Magnetic moments of LaFe9P5 (P63/mmc)

The starting structure is that of SrNi9P5 (P63/mmc), with Ni replaced by Fe, and Sr replaced by La.

Method
VASP relaxed the atoms and the lattice in PBE, with PBE PAW potentials (P, Fe_pv, La), a 520 eV cutoff, Gaussian smearing of 0.1 eV and 5×5×3 k-points along the computed cell's own vectors. The spins are collinear and spin–orbit coupling is left out, so no moment has an orbital part. An atom's moment is the part within a sphere round it, so the atoms' moments needn't add up to the cell's. In a test, such moments on V to Ni lay typically 0.2 to 0.4 μB from measured ordered moments. In a test, a search of spin orders like the one below ended with antiparallel spins for three in four known antiferromagnets, and with parallel ones for seven in eight ferromagnets.

Computing times, on virtual CPUs of a shared Intel Xeon server
Method | k-points | Work | Runs | Total CPU time
PBE (VASP) | 5×5×3 | 1 cell of 30 atoms, relaxed | 7 | 12 h
A total includes any relaxation, mostly from another method's geometry, and further runs for band edges, spin states, other properties or references, whose cells and meshes can differ.

The PBE formation energy is against the pure elements, each relaxed by the same method, and has no fitted corrections. In a test on known compounds, such values lay typically 0.05 eV per atom from measured enthalpies, and over 0.18 in one case of ten. It doesn't show whether the crystal is stable against other compounds.

Results
Property | Method and value
Net spin moment of the 30-atom cell | PBE gives 0.00 μB
Formation energy | PBE gives −0.618 eV/atom
Volume | PBE gives 13.01 Å³ per atom

In PBE the state given has antiparallel spins that cancel, and no gap or one of under 0.1 eV. Its spins started with sizes of 3 μB on some of the Fe. The crystal was first relaxed from a start with parallel spins, and two other patterns of signs were then tried at that geometry. The lower lay 9 meV per atom of Fe below the first state, so it was relaxed in its turn and is the one given. The first had parallel spins, with a net moment of 17.65 μB for this cell. So small a difference leaves the true order open. The relaxation kept the symmetry of the atoms and their starting spins. Any distortions of under 0.02 Å were then averaged out.

Structure
The crystal is hexagonal (P63/mmc). Its 30-atom cell in POSCAR format:
LaFe9P5
1.0
6.7131 0 0
-3.3565 5.8137 0
0 0 9.9976
P Fe La
10 18 2
Direct
0.6766 0.8383 0.75
0.8383 0.6766 0.25
0.8383 0.1617 0.25
0.1617 0.8383 0.75
0.1617 0.3234 0.75
0.3234 0.1617 0.25
0.6667 0.3333 0.5722
0.3333 0.6667 0.0722
0.3333 0.6667 0.4278
0.6667 0.3333 0.9278
0.0769 0.5385 0.6101
0.5385 0.0769 0.1101
0.5385 0.4615 0.1101
0.4615 0.5385 0.6101
0.4615 0.9231 0.6101
0.9231 0.4615 0.3899
0.5385 0.0769 0.3899
0.9231 0.4615 0.1101
0.5385 0.4615 0.3899
0.4615 0.5385 0.8899
0.0769 0.5385 0.8899
0.4615 0.9231 0.8899
0.4057 0.2029 0.75
0.2029 0.4057 0.25
0.2029 0.7971 0.25
0.7971 0.2029 0.75
0.7971 0.5943 0.75
0.5943 0.7971 0.25
0 0 0.5
0 0 0

Spin moments in μB, in the same order of atoms:
PBE: 0.00 0.00 0.00 0.00 0.00 0.00 −0.04 0.04 −0.04 0.04 1.75 −1.75 −1.75 1.75 1.75 1.75 1.75 −1.75 1.75 −1.75 −1.75 −1.75 0.00 0.00 0.00 0.00 0.00 0.00 −0.06 0.06